Relaxed structures: CaF2

In CaF2, a fraction x of the Ca atoms was replaced by Cd. Every composition used one cell of 12 atoms with 4 of these sites, and the atoms and the lattice relaxed.

CaF2 (Fm-3m), relaxed in r2SCAN+D4 (our DFT code):
{"group": "Fm-3m", "cell": {"a": 5.428}, "sites": [["Ca", "4a", 0, 0, 0], ["F", "8c", 0.25, 0.25, 0.25]]}

CaF2 (Fm-3m), relaxed in HISS+SOC (our DFT code):
{"group": "Fm-3m", "cell": {"a": 5.449}, "sites": [["Ca", "4a", 0, 0, 0], ["F", "8c", 0.25, 0.25, 0.25]]}

CaF2 (Fm-3m), relaxed in vdW-DF-cx (SIESTA):
{"group": "Fm-3m", "cell": {"a": 5.446}, "sites": [["Ca", "4a", 0, 0, 0], ["F", "8c", 0.25, 0.25, 0.25]]}

Ca3CdF8 (Pm-3m), relaxed in r2SCAN (our DFT code):
{"group": "Pm-3m", "cell": {"a": 5.428}, "sites": [["Ca", "3c", 0, 0.5, 0.5], ["Cd", "1a", 0, 0, 0], ["F", "8g", 0.2496, 0.2496, 0.2496]]}

Ca3CdF8 (Pm-3m), relaxed in PBEsol (VASP):
{"group": "Pm-3m", "cell": {"a": 5.421}, "sites": [["Ca", "3c", 0, 0.5, 0.5], ["Cd", "1a", 0, 0, 0], ["F", "8g", 0.2501, 0.2501, 0.2501]]}

Ca3CdF8 (Pm-3m), relaxed in WC (Quantum ESPRESSO):
{"group": "Pm-3m", "cell": {"a": 5.419}, "sites": [["Ca", "3c", 0, 0.5, 0.5], ["Cd", "1a", 0, 0, 0], ["F", "8g", 0.2502, 0.2502, 0.2502]]}

Ca3CdF8 (Pm-3m), relaxed in HISS+SOC (our DFT code):
{"group": "Pm-3m", "cell": {"a": 5.434}, "sites": [["Ca", "3c", 0, 0.5, 0.5], ["Cd", "1a", 0, 0, 0], ["F", "8g", 0.2493, 0.2493, 0.2493]]}

Ca3CdF8 (Pm-3m), relaxed in HSE06 (VASP):
{"group": "Pm-3m", "cell": {"a": 5.467}, "sites": [["Ca", "3c", 0, 0.5, 0.5], ["Cd", "1a", 0, 0, 0], ["F", "8g", 0.2497, 0.2497, 0.2497]]}

Ca3CdF8 (Pm-3m), relaxed in vdW-DF-cx (SIESTA):
{"group": "Pm-3m", "cell": {"a": 5.433}, "sites": [["Ca", "3c", 0, 0.5, 0.5], ["Cd", "1a", 0, 0, 0], ["F", "8g", 0.2502, 0.2502, 0.2502]]}

CaCdF4 (P4/mmm), relaxed in r2SCAN (our DFT code):
{"group": "P4/mmm", "cell": {"a": 3.829, "c": 5.416}, "sites": [["Ca", "1d", 0.5, 0.5, 0.5], ["Cd", "1a", 0, 0, 0], ["F", "4i", 0, 0.5, 0.2492]]}

CaCdF4 (P4/mmm), relaxed in PBEsol (VASP):
{"group": "P4/mmm", "cell": {"a": 3.829, "c": 5.414}, "sites": [["Ca", "1d", 0.5, 0.5, 0.5], ["Cd", "1a", 0, 0, 0], ["F", "4i", 0, 0.5, 0.2501]]}

CaCdF4 (P4/mmm), relaxed in WC (Quantum ESPRESSO):
{"group": "P4/mmm", "cell": {"a": 3.827, "c": 5.412}, "sites": [["Ca", "1d", 0.5, 0.5, 0.5], ["Cd", "1a", 0, 0, 0], ["F", "4i", 0, 0.5, 0.2503]]}

CaCdF4 (P4/mmm), relaxed in r2SCAN+D4 (our DFT code):
{"group": "P4/mmm", "cell": {"a": 3.821, "c": 5.404}, "sites": [["Ca", "1d", 0.5, 0.5, 0.5], ["Cd", "1a", 0, 0, 0], ["F", "4i", 0, 0.5, 0.2494]]}

CaCdF4 (P4/mmm), relaxed in HISS+SOC (our DFT code):
{"group": "P4/mmm", "cell": {"a": 3.832, "c": 5.418}, "sites": [["Ca", "1d", 0.5, 0.5, 0.5], ["Cd", "1a", 0, 0, 0], ["F", "4i", 0, 0.5, 0.2486]]}

CaCdF4 (P4/mmm), relaxed in HSE06 (VASP):
{"group": "P4/mmm", "cell": {"a": 3.859, "c": 5.456}, "sites": [["Ca", "1d", 0.5, 0.5, 0.5], ["Cd", "1a", 0, 0, 0], ["F", "4i", 0, 0.5, 0.2494]]}

CaCdF4 (P4/mmm), relaxed in vdW-DF-cx (SIESTA):
{"group": "P4/mmm", "cell": {"a": 3.833, "c": 5.411}, "sites": [["Ca", "1d", 0.5, 0.5, 0.5], ["Cd", "1a", 0, 0, 0], ["F", "4i", 0, 0.5, 0.2504]]}

CaCd3F8 (Pm-3m), relaxed in r2SCAN (our DFT code):
{"group": "Pm-3m", "cell": {"a": 5.402}, "sites": [["Ca", "1b", 0.5, 0.5, 0.5], ["Cd", "3d", 0, 0, 0.5], ["F", "8g", 0.2496, 0.2496, 0.2496]]}

CaCd3F8 (Pm-3m), relaxed in PBEsol (VASP):
{"group": "Pm-3m", "cell": {"a": 5.406}, "sites": [["Ca", "1b", 0.5, 0.5, 0.5], ["Cd", "3d", 0, 0, 0.5], ["F", "8g", 0.2501, 0.2501, 0.2501]]}

CaCd3F8 (Pm-3m), relaxed in WC (Quantum ESPRESSO):
{"group": "Pm-3m", "cell": {"a": 5.404}, "sites": [["Ca", "1b", 0.5, 0.5, 0.5], ["Cd", "3d", 0, 0, 0.5], ["F", "8g", 0.2502, 0.2502, 0.2502]]}

CaCd3F8 (Pm-3m), relaxed in HISS+SOC (our DFT code):
{"group": "Pm-3m", "cell": {"a": 5.403}, "sites": [["Ca", "1b", 0.5, 0.5, 0.5], ["Cd", "3d", 0, 0, 0.5], ["F", "8g", 0.2493, 0.2493, 0.2493]]}

CaCd3F8 (Pm-3m), relaxed in HSE06 (VASP):
{"group": "Pm-3m", "cell": {"a": 5.444}, "sites": [["Ca", "1b", 0.5, 0.5, 0.5], ["Cd", "3d", 0, 0, 0.5], ["F", "8g", 0.2497, 0.2497, 0.2497]]}

CaCd3F8 (Pm-3m), relaxed in vdW-DF-cx (SIESTA):
{"group": "Pm-3m", "cell": {"a": 5.399}, "sites": [["Ca", "1b", 0.5, 0.5, 0.5], ["Cd", "3d", 0, 0, 0.5], ["F", "8g", 0.2502, 0.2502, 0.2502]]}

CdF2 (Fm-3m), relaxed in WC (Quantum ESPRESSO):
{"group": "Fm-3m", "cell": {"a": 5.395}, "sites": [["Cd", "4a", 0, 0, 0], ["F", "8c", 0.25, 0.25, 0.25]]}

CdF2 (Fm-3m), relaxed in r2SCAN+D4 (our DFT code):
{"group": "Fm-3m", "cell": {"a": 5.375}, "sites": [["Cd", "4a", 0, 0, 0], ["F", "8c", 0.25, 0.25, 0.25]]}

CdF2 (Fm-3m), relaxed in HISS+SOC (our DFT code):
{"group": "Fm-3m", "cell": {"a": 5.387}, "sites": [["Cd", "4a", 0, 0, 0], ["F", "8c", 0.25, 0.25, 0.25]]}

CdF2 (Fm-3m), relaxed in HSE06 (VASP):
{"group": "Fm-3m", "cell": {"a": 5.433}, "sites": [["Cd", "4a", 0, 0, 0], ["F", "8c", 0.25, 0.25, 0.25]]}

CdF2 (Fm-3m), relaxed in vdW-DF-cx (SIESTA):
{"group": "Fm-3m", "cell": {"a": 5.379}, "sites": [["Cd", "4a", 0, 0, 0], ["F", "8c", 0.25, 0.25, 0.25]]}
